Relaxed structures: TiNbRu2

The amount of Ag in strained TiNbRu2 was varied, by putting it in place of one Ti atom in cells of 32 and 16 atoms. In each cell the atoms and the lattice normal to the strained plane relaxed.

TiNbRu2 (P4/mmm), under +1% of biaxial strain in the (001) plane, relaxed in PBEsol (GPAW):
{"group": "P4/mmm", "cell": {"a": 4.418, "c": 3.06}, "sites": [["Nb", "1a", 0, 0, 0], ["Ru", "2e", 0, 0.5, 0.5], ["Ti", "1c", 0.5, 0.5, 0]]}

Ag substituting for Ti in TiNbRu2 (P4/mmm), under +1% of biaxial strain in the (001) plane, 12.5% Ag, relaxed in PBEsol (GPAW):
{"group": "I4/mmm", "cell": {"a": 8.837, "c": 12.26}, "sites": [["Ag", "2a", 0, 0, 0], ["Nb", "8f", 0.25, 0.25, 0.25], ["Nb", "8h", 0.2461, 0.2461, 0], ["Ru", "16n", 0, 0.2469, 0.3759], ["Ru", "16n", 0, 0.26, 0.1273], ["Ti", "2b", 0, 0, 0.5], ["Ti", "4c", 0, 0.5, 0], ["Ti", "4d", 0, 0.5, 0.25], ["Ti", "4e", 0, 0, 0.2425]]}

Ag substituting for Ti in TiNbRu2 (P4/mmm), under +1% of biaxial strain in the (001) plane, 25% Ag, relaxed in PBEsol (GPAW):
{"group": "I4/mmm", "cell": {"a": 6.249, "c": 12.259}, "sites": [["Ag", "2a", 0, 0, 0], ["Nb", "4c", 0, 0.5, 0], ["Nb", "4d", 0, 0.5, 0.25], ["Ru", "16m", 0.2406, 0.2406, 0.3726], ["Ti", "2b", 0, 0, 0.5], ["Ti", "4e", 0, 0, 0.2392]]}
